Relaxed structures: SrCuO2

In SrCuO2, one O atom in 16 was replaced by H, As or Br. All runs used one cell of 32 atoms, in which the atoms and the lattice relaxed.

H substituting for O in SrCuO2 (P4/mmm), 1 in 16, relaxed in r2SCAN:
{"group": "Immm", "cell": {"a": 7.781, "b": 7.862, "c": 13.772}, "sites": [["Cu", "4e", 0.2468, 0, 0], ["Cu", "4f", 0.2407, 0.5, 0], ["Cu", "8m", 0.2487, 0.5, 0.248], ["H", "2d", 0, 0.5, 0], ["O", "2a", 0, 0, 0], ["O", "2b", 0, 0.5, 0.5], ["O", "2c", 0, 0, 0.5], ["O", "4i", 0, 0, 0.2509], ["O", "4j", 0, 0.5, 0.2459], ["O", "8k", 0.25, 0.25, 0.25], ["O", "8n", 0.2411, 0.2579, 0], ["Sr", "8l", 0, 0.2419, 0.1293], ["Sr", "8l", 0, 0.2488, 0.3763]]}

H substituting for O in SrCuO2 (P4/mmm), 1 in 16, relaxed in PBEsol:
{"group": "Immm", "cell": {"a": 7.736, "b": 7.815, "c": 13.681}, "sites": [["Cu", "4e", 0.2468, 0, 0], ["Cu", "4f", 0.24, 0.5, 0], ["Cu", "8m", 0.2486, 0.5, 0.2478], ["H", "2d", 0, 0.5, 0], ["O", "2a", 0, 0, 0], ["O", "2b", 0, 0.5, 0.5], ["O", "2c", 0, 0, 0.5], ["O", "4i", 0, 0, 0.2509], ["O", "4j", 0, 0.5, 0.2458], ["O", "8k", 0.25, 0.25, 0.25], ["O", "8n", 0.2412, 0.2575, 0], ["Sr", "8l", 0, 0.2417, 0.1294], ["Sr", "8l", 0, 0.2487, 0.3764]]}

H substituting for O in SrCuO2 (P4/mmm), 1 in 16, relaxed in HSE06:
{"group": "Immm", "cell": {"a": 7.779, "b": 7.916, "c": 13.749}, "sites": [["Cu", "4e", 0.2469, 0, 0], ["Cu", "4f", 0.2389, 0.5, 0], ["Cu", "8m", 0.2484, 0.5, 0.2476], ["H", "2d", 0, 0.5, 0], ["O", "2a", 0, 0, 0], ["O", "2b", 0, 0.5, 0.5], ["O", "2c", 0, 0, 0.5], ["O", "4i", 0, 0, 0.2512], ["O", "4j", 0, 0.5, 0.2451], ["O", "8k", 0.25, 0.25, 0.25], ["O", "8n", 0.2385, 0.262, 0], ["Sr", "8l", 0, 0.2405, 0.13], ["Sr", "8l", 0, 0.248, 0.3766]]}

As substituting for O in SrCuO2 (P4/mmm), 1 in 16, relaxed in r2SCAN (doubtful: the cells may differ in a second way, such as a distortion that only some of them made, so their differences needn't come from the stated change):
32
Lattice="0.0966 8.1009 0.0193 -7.8648 -0.0954 -0.0352 4.0121 4.1154 7.0757" pbc="T T T"
Sr -3.842 4.021 0.031
As 0.156 1.919 1.591
O -3.861 1.859 1.716
O 0.107 6.04 1.733
O -3.924 6.169 1.741
O -1.852 3.974 1.798
Cu -5.841 5.984 1.755
Cu -1.893 6.054 1.784
O -6.352 8.516 1.751
O -5.691 4.059 1.887
O -1.816 8.017 1.858
Cu -2.029 1.89 1.959
Cu -5.626 2.231 1.986
Sr -3.783 4.107 3.536
Sr -3.808 8.014 3.555
Sr 0.057 4.204 3.653
Sr 0.028 7.917 3.75
O -3.807 10.074 5.129
O -3.856 6.024 5.179
Cu -1.803 10.101 5.244
Cu 2.054 10.147 5.2
O -1.896 4.03 5.338
O 1.998 4.079 5.305
Cu 2.069 6.097 5.331
O 2.072 8.115 5.288
O 0.129 10.11 5.348
Cu -1.921 6.047 5.379
O 0.075 6.075 5.412
O -1.883 8.067 5.353
Sr -3.851 11.846 6.836
Sr -3.857 8.26 6.878
Sr 0.075 4.063 7.039

As substituting for O in SrCuO2 (P4/mmm), 1 in 16, relaxed in PBEsol (doubtful: the cells may differ in a second way, such as a distortion that only some of them made, so their differences needn't come from the stated change):
32
Lattice="0.0831 8.0971 0.0264 -7.7882 -0.0833 -0.0374 3.9689 4.1136 7.0158" pbc="T T T"
Sr -3.819 4.011 0.032
As 0.121 1.934 1.52
O -3.849 1.83 1.697
Cu -5.784 5.984 1.742
O 0.093 6.039 1.704
O -3.879 6.174 1.724
O -6.334 8.546 1.731
O -1.828 3.934 1.8
Cu -1.884 6.061 1.777
O -5.657 4.053 1.896
O -1.782 8.056 1.868
Cu -2.033 1.916 2.001
Cu -5.596 2.229 2.04
Sr -3.754 4.133 3.52
Sr -3.772 8.006 3.532
Sr 0.056 4.212 3.614
Sr 0.021 7.919 3.716
O -3.822 6.033 5.149
O -3.778 10.081 5.071
Cu 2.025 10.145 5.128
Cu -1.795 10.106 5.172
O -1.876 4.041 5.295
O 1.978 4.084 5.264
Cu -1.903 6.052 5.338
Cu 2.044 6.098 5.293
O -1.871 8.066 5.317
O 2.045 8.111 5.25
O 0.118 10.105 5.276
O 0.071 6.077 5.364
Sr -3.828 8.296 6.812
Sr -3.824 11.828 6.781
Sr 0.078 4.065 6.971

Br substituting for O in SrCuO2 (P4/mmm), 1 in 16, relaxed in r2SCAN:
{"group": "Immm", "cell": {"a": 7.927, "b": 8.059, "c": 13.93}, "sites": [["Br", "2b", 0, 0.5, 0.5], ["Cu", "4g", 0, 0.2528, 0], ["Cu", "4h", 0, 0.2236, 0.5], ["Cu", "8l", 0, 0.2537, 0.256], ["O", "2a", 0, 0, 0], ["O", "2c", 0, 0, 0.5], ["O", "2d", 0, 0.5, 0], ["O", "4i", 0, 0, 0.2587], ["O", "4j", 0, 0.5, 0.2535], ["O", "8k", 0.25, 0.25, 0.25], ["O", "8n", 0.2432, 0.2548, 0], ["Sr", "8m", 0.2258, 0, 0.1355], ["Sr", "8m", 0.2437, 0.5, 0.1244]]}

Br substituting for O in SrCuO2 (P4/mmm), 1 in 16, relaxed in PBEsol:
{"group": "Immm", "cell": {"a": 7.874, "b": 8.013, "c": 13.832}, "sites": [["Br", "2a", 0, 0, 0], ["Cu", "4g", 0, 0.276, 0], ["Cu", "4h", 0, 0.2473, 0.5], ["Cu", "8l", 0, 0.2465, 0.2439], ["O", "2b", 0, 0.5, 0.5], ["O", "2c", 0, 0, 0.5], ["O", "2d", 0, 0.5, 0], ["O", "4i", 0, 0, 0.2464], ["O", "4j", 0, 0.5, 0.2412], ["O", "8k", 0.25, 0.25, 0.25], ["O", "8n", 0.2441, 0.2462, 0.5], ["Sr", "8m", 0.2258, 0.5, 0.3647], ["Sr", "8m", 0.2437, 0, 0.3756]]}

Br substituting for O in SrCuO2 (P4/mmm), 1 in 16, relaxed in HSE06:
{"group": "Immm", "cell": {"a": 7.974, "b": 8.068, "c": 13.906}, "sites": [["Br", "2b", 0, 0.5, 0.5], ["Cu", "4g", 0, 0.2523, 0], ["Cu", "4h", 0, 0.2239, 0.5], ["Cu", "8l", 0, 0.2539, 0.2555], ["O", "2a", 0, 0, 0], ["O", "2c", 0, 0, 0.5], ["O", "2d", 0, 0.5, 0], ["O", "4i", 0, 0, 0.2577], ["O", "4j", 0, 0.5, 0.2528], ["O", "8k", 0.25, 0.25, 0.25], ["O", "8n", 0.239, 0.2541, 0], ["Sr", "8m", 0.2259, 0, 0.1358], ["Sr", "8m", 0.2443, 0.5, 0.124]]}
